Relaxed structures: Fe2Co3Ni3

The amount of Pt in Fe2Co3Ni3 was varied, by putting it in place of one Co atom (next to 4 Co, 4 Fe and 4 Ni) in cells of 32 and 16 atoms. In each cell the atoms and the lattice relaxed.

Pt substituting for Co (next to 4 Co, 4 Fe and 4 Ni) in Fe2Co3Ni3 (P4mm), 8.33% Pt, spin-polarized, relaxed in PBEsol (VASP):
{"group": "I4mm", "cell": {"a": 7.01, "c": 13.983}, "sites": [["Co", "2a", 0, 0, 0.0007], ["Co", "4b", 0, 0.5, 0.0003], ["Co", "8d", 0, 0.2488, 0.8736], ["Co", "8d", 0, 0.2557, 0.3729], ["Fe", "8c", 0.2434, 0.2434, 0.9983], ["Fe", "8c", 0.2496, 0.2496, 0.252], ["Ni", "2a", 0, 0, 0.2503], ["Ni", "2a", 0, 0, 0.7497], ["Ni", "4b", 0, 0.5, 0.25], ["Ni", "8d", 0, 0.249, 0.1255], ["Ni", "8d", 0, 0.2545, 0.6273], ["Pt", "2a", 0, 0, 0.5005]]}

Pt substituting for Co (next to 4 Co, 4 Fe and 4 Ni) in Fe2Co3Ni3 (P4mm), 16.7% Pt, spin-polarized, relaxed in PBEsol (VASP):
{"group": "I4mm", "cell": {"a": 4.988, "c": 14.029}, "sites": [["Co", "2a", 0, 0, 0.7507], ["Co", "8c", 0.2453, 0.2453, 0.622], ["Fe", "4b", 0, 0.5, 0.0021], ["Fe", "4b", 0, 0.5, 0.2478], ["Ni", "2a", 0, 0, 0.001], ["Ni", "2a", 0, 0, 0.4989], ["Ni", "8c", 0.2462, 0.2462, 0.8778], ["Pt", "2a", 0, 0, 0.2506]]}
